Relaxed structures: Sn3P4

One point defect at a time was put into Sn3P4: P vacancy (site 2 of 2); Sn vacancy (6-fold site); P-on-Sn antisite (3-fold site). The perfect cell has 28 atoms. Its lattice was held, and the atoms relaxed.

Sn3P4 (R-3m), relaxed in r2SCAN:
{"group": "R-3m", "cell": {"a": 4.1, "c": 35.075}, "sites": [["P", "6c", 0, 0, 0.3706], ["P", "6c", 0, 0, 0.432], ["Sn", "3a", 0, 0, 0], ["Sn", "6c", 0, 0, 0.133]]}

Sn3P4 (R-3m), relaxed in PBEsol:
{"group": "R-3m", "cell": {"a": 4.087, "c": 34.654}, "sites": [["P", "6c", 0, 0, 0.3705], ["P", "6c", 0, 0, 0.4327], ["Sn", "3a", 0, 0, 0], ["Sn", "6c", 0, 0, 0.1339]]}

A neutral P vacancy (site 2 of 2) in Sn3P4 (R-3m), 28-atom cell, relaxed in r2SCAN:
{"group": "R3m", "cell": {"a": 8.2, "c": 35.075}, "sites": [["P", "3a", 0, 0, 0.0789], ["P", "3a", 0, 0, 0.871], ["P", "3a", 0, 0, 0.9333], ["P", "9b", 0.0002, 0.5001, 0.0691], ["P", "9b", 0.0032, 0.5016, 0.13], ["P", "9b", 0.1675, 0.3351, 0.2676], ["P", "9b", 0.1676, 0.3351, 0.206], ["Sn", "3a", 0, 0, 0.3687], ["Sn", "3a", 0, 0, 0.5005], ["Sn", "3a", 0, 0, 0.6369], ["Sn", "9b", 0.0006, 0.5003, 0.6349], ["Sn", "9b", 0.0022, 0.5011, 0.5022], ["Sn", "9b", 0.1785, 0.357, 0.7047]]}

A neutral P vacancy (site 2 of 2) in Sn3P4 (R-3m), 28-atom cell, relaxed in PBEsol:
{"group": "R3m", "cell": {"a": 8.174, "c": 34.654}, "sites": [["P", "3a", 0, 0, 0.0665], ["P", "3a", 0, 0, 0.1296], ["P", "3a", 0, 0, 0.919], ["P", "9b", 0.0006, 0.5003, 0.9317], ["P", "9b", 0.0027, 0.5014, 0.0651], ["P", "9b", 0.0028, 0.5014, 0.1275], ["P", "9b", 0.1681, 0.3361, 0.2034], ["Sn", "3a", 0, 0, 0.3616], ["Sn", "3a", 0, 0, 0.4998], ["Sn", "3a", 0, 0, 0.6324], ["Sn", "9b", 0.0006, 0.5003, 0.4983], ["Sn", "9b", 0.0273, 0.5137, 0.6289], ["Sn", "9b", 0.1672, 0.3344, 0.6978]]}

A neutral Sn vacancy (6-fold site) in Sn3P4 (R-3m), 28-atom cell, relaxed in r2SCAN:
{"group": "R-3m", "cell": {"a": 8.2, "c": 35.075}, "sites": [["P", "6c", 0, 0, 0.3723], ["P", "6c", 0, 0, 0.4334], ["P", "18h", 0.0052, 0.5026, 0.4299], ["P", "18h", 0.0148, 0.5074, 0.631], ["Sn", "6c", 0, 0, 0.1308], ["Sn", "9e", 0, 0.5, 0], ["Sn", "18h", 0.0051, 0.5026, 0.8667]]}

A neutral Sn vacancy (6-fold site) in Sn3P4 (R-3m), 28-atom cell, relaxed in PBEsol:
{"group": "R-3m", "cell": {"a": 8.174, "c": 34.654}, "sites": [["P", "6c", 0, 0, 0.3723], ["P", "6c", 0, 0, 0.4341], ["P", "18h", 0.0028, 0.5014, 0.4298], ["P", "18h", 0.0245, 0.5122, 0.6321], ["Sn", "6c", 0, 0, 0.1315], ["Sn", "9e", 0, 0.5, 0], ["Sn", "18h", 0.0063, 0.5032, 0.8661]]}

A neutral P-on-Sn antisite (3-fold site) in Sn3P4 (R-3m), 28-atom cell, relaxed in r2SCAN:
{"group": "R3m", "cell": {"a": 8.2, "c": 35.075}, "sites": [["P", "3a", 0, 0, 0.369], ["P", "3a", 0, 0, 0.4307], ["P", "3a", 0, 0, 0.5674], ["P", "3a", 0, 0, 0.6288], ["P", "3a", 0, 0, 0.8794], ["P", "9b", 0.0014, 0.5007, 0.4319], ["P", "9b", 0.0022, 0.5011, 0.3704], ["P", "9b", 0.0033, 0.5016, 0.6288], ["P", "9b", 0.0287, 0.5144, 0.5677], ["Sn", "3a", 0, 0, 0.0006], ["Sn", "3a", 0, 0, 0.1328], ["Sn", "9b", 0.0036, 0.5018, 0.1327], ["Sn", "9b", 0.167, 0.334, 0.3324], ["Sn", "9b", 0.1684, 0.3368, 0.1998]]}

A neutral P-on-Sn antisite (3-fold site) in Sn3P4 (R-3m), 28-atom cell, relaxed in PBEsol:
{"group": "R3m", "cell": {"a": 8.174, "c": 34.654}, "sites": [["P", "3a", 0, 0, 0.1231], ["P", "3a", 0, 0, 0.3711], ["P", "3a", 0, 0, 0.4332], ["P", "3a", 0, 0, 0.5682], ["P", "3a", 0, 0, 0.6308], ["P", "9b", 0.1676, 0.3351, 0.9005], ["P", "9b", 0.1678, 0.3356, 0.9628], ["P", "9b", 0.1687, 0.3373, 0.7048], ["P", "9b", 0.181, 0.3621, 0.7668], ["Sn", "3a", 0, 0, 0.8662], ["Sn", "3a", 0, 0, 0.9994], ["Sn", "9b", 0.0006, 0.5003, 0.001], ["Sn", "9b", 0.0019, 0.5009, 0.1341], ["Sn", "9b", 0.168, 0.336, 0.1992]]}
